Relaxed structures: C8H4N2S2

In C8H4N2S2, every S atom was replaced by O or Se. Each began in the structure of C8H4N2S2, and the atoms and the lattice relaxed within its symmetry.

C8H4N2S2 (P21/c), relaxed in r2SCAN+D3(BJ) (our DFT code):
{"group": "P2_1/c", "cell": {"a": 3.859, "b": 15.872, "c": 6.99, "beta": 120.63}, "sites": [["C", "4e", 0.17, 0.7015, 0.919], ["C", "4e", 0.1838, 0.0316, 0.2902], ["C", "4e", 0.1999, 0.5522, 0.8499], ["C", "4e", 0.4886, 0.0843, 0.4426], ["H", "4e", 0.0544, 0.5566, 0.3659], ["H", "4e", 0.0774, 0.7334, 0.4028], ["N", "4e", 0.4813, 0.6691, 0.0895], ["S", "4e", 0.1235, 0.1337, 0.8005]]}

C8H4N2O2 (P21/c), relaxed in HSE06+D3 (VASP):
{"group": "P2_1/c", "cell": {"a": 3.812, "b": 16.196, "c": 6.683, "beta": 123.19}, "sites": [["C", "4e", 0.4381, 0.5378, 0.7835], ["C", "4e", 0.4413, 0.6777, 0.1818], ["C", "4e", 0.4496, 0.5834, 0.9631], ["C", "4e", 0.4902, 0.0456, 0.3313], ["H", "4e", 0.3971, 0.5653, 0.6248], ["H", "4e", 0.4252, 0.7342, 0.2636], ["N", "4e", 0.4079, 0.668, 0.9809], ["O", "4e", 0.4966, 0.1071, 0.1925]]}

C8H4N2O2 (P21/c), relaxed in rVV10 (our DFT code):
{"group": "P2_1/c", "cell": {"a": 3.685, "b": 16.314, "c": 6.663, "beta": 123.06}, "sites": [["C", "4e", 0.4341, 0.538, 0.7812], ["C", "4e", 0.4461, 0.6781, 0.1863], ["C", "4e", 0.4502, 0.5835, 0.9642], ["C", "4e", 0.4856, 0.0454, 0.3279], ["H", "4e", 0.3913, 0.5659, 0.6214], ["H", "4e", 0.4316, 0.7345, 0.2699], ["N", "4e", 0.4089, 0.6682, 0.9824], ["O", "4e", 0.4887, 0.1069, 0.1849]]}

C8H4N2O2 (P21/c), relaxed in r2SCAN+D3(BJ) (our DFT code):
{"group": "P2_1/c", "cell": {"a": 3.692, "b": 16.273, "c": 6.715, "beta": 123.35}, "sites": [["C", "4e", 0.4309, 0.5373, 0.7823], ["C", "4e", 0.4402, 0.6773, 0.1799], ["C", "4e", 0.4465, 0.5831, 0.9622], ["C", "4e", 0.4864, 0.0457, 0.3311], ["H", "4e", 0.3852, 0.5646, 0.6234], ["H", "4e", 0.4244, 0.7336, 0.2613], ["N", "4e", 0.4016, 0.6673, 0.9785], ["O", "4e", 0.4913, 0.1071, 0.1924]]}

C8H4N2Se2 (P21/c), relaxed in rVV10 (our DFT code):
{"group": "P2_1/c", "cell": {"a": 4.033, "b": 15.864, "c": 7.191, "beta": 121.46}, "sites": [["C", "4e", 0.1344, 0.7039, 0.9144], ["C", "4e", 0.1891, 0.5481, 0.8471], ["C", "4e", 0.2018, 0.0363, 0.2989], ["C", "4e", 0.4838, 0.5853, 0.0469], ["H", "4e", 0.0232, 0.5653, 0.3523], ["H", "4e", 0.0419, 0.731, 0.404], ["N", "4e", 0.4414, 0.6704, 0.0773], ["Se", "4e", 0.1848, 0.1314, 0.8276]]}

C8H4N2Se2 (P21/c), relaxed in r2SCAN+D3(BJ) (our DFT code):
{"group": "P2_1/c", "cell": {"a": 4.056, "b": 15.706, "c": 7.207, "beta": 121.08}, "sites": [["C", "4e", 0.1427, 0.7044, 0.9148], ["C", "4e", 0.1936, 0.5482, 0.8502], ["C", "4e", 0.204, 0.0366, 0.3024], ["C", "4e", 0.4862, 0.5857, 0.0465], ["H", "4e", 0.0191, 0.5657, 0.346], ["H", "4e", 0.0539, 0.73, 0.4043], ["N", "4e", 0.4456, 0.6713, 0.0753], ["Se", "4e", 0.1714, 0.1314, 0.8189]]}

C8H4N2Se2 (P21/c), held on the lattice of C8H4N2S2, relaxed in HSE06+D3 (VASP):
{"group": "P2_1/c", "cell": {"a": 3.96, "b": 16.064, "c": 7.193, "beta": 122.38}, "sites": [["C", "4e", 0.1555, 0.7014, 0.9157], ["C", "4e", 0.193, 0.0337, 0.2953], ["C", "4e", 0.1932, 0.5492, 0.8461], ["C", "4e", 0.4963, 0.5837, 0.0493], ["H", "4e", 0.0395, 0.5606, 0.3589], ["H", "4e", 0.0695, 0.7341, 0.4057], ["N", "4e", 0.4631, 0.6674, 0.0809], ["Se", "4e", 0.1696, 0.1325, 0.8263]]}

C8H4N2Se2 (P21/c), held on the lattice of C8H4N2S2, relaxed in rVV10 (our DFT code):
{"group": "P2_1/c", "cell": {"a": 3.826, "b": 16.103, "c": 6.97, "beta": 121.14}, "sites": [["C", "4e", 0.1473, 0.7031, 0.919], ["C", "4e", 0.186, 0.5496, 0.8434], ["C", "4e", 0.1881, 0.0334, 0.2898], ["C", "4e", 0.4941, 0.584, 0.0523], ["H", "4e", 0.0483, 0.5601, 0.3682], ["H", "4e", 0.0581, 0.7322, 0.4096], ["N", "4e", 0.4603, 0.668, 0.0871], ["Se", "4e", 0.1878, 0.1342, 0.8346]]}

C8H4N2Se2 (P21/c), held on the lattice of C8H4N2S2, relaxed in r2SCAN+D3(BJ) (our DFT code):
{"group": "P2_1/c", "cell": {"a": 3.838, "b": 15.941, "c": 6.98, "beta": 120.53}, "sites": [["C", "4e", 0.1542, 0.7036, 0.9176], ["C", "4e", 0.1908, 0.5497, 0.8461], ["C", "4e", 0.1918, 0.0339, 0.2937], ["C", "4e", 0.4953, 0.5845, 0.0509], ["H", "4e", 0.0415, 0.561, 0.3608], ["H", "4e", 0.0683, 0.7313, 0.4077], ["N", "4e", 0.4622, 0.6689, 0.0833], ["Se", "4e", 0.174, 0.134, 0.8268]]}
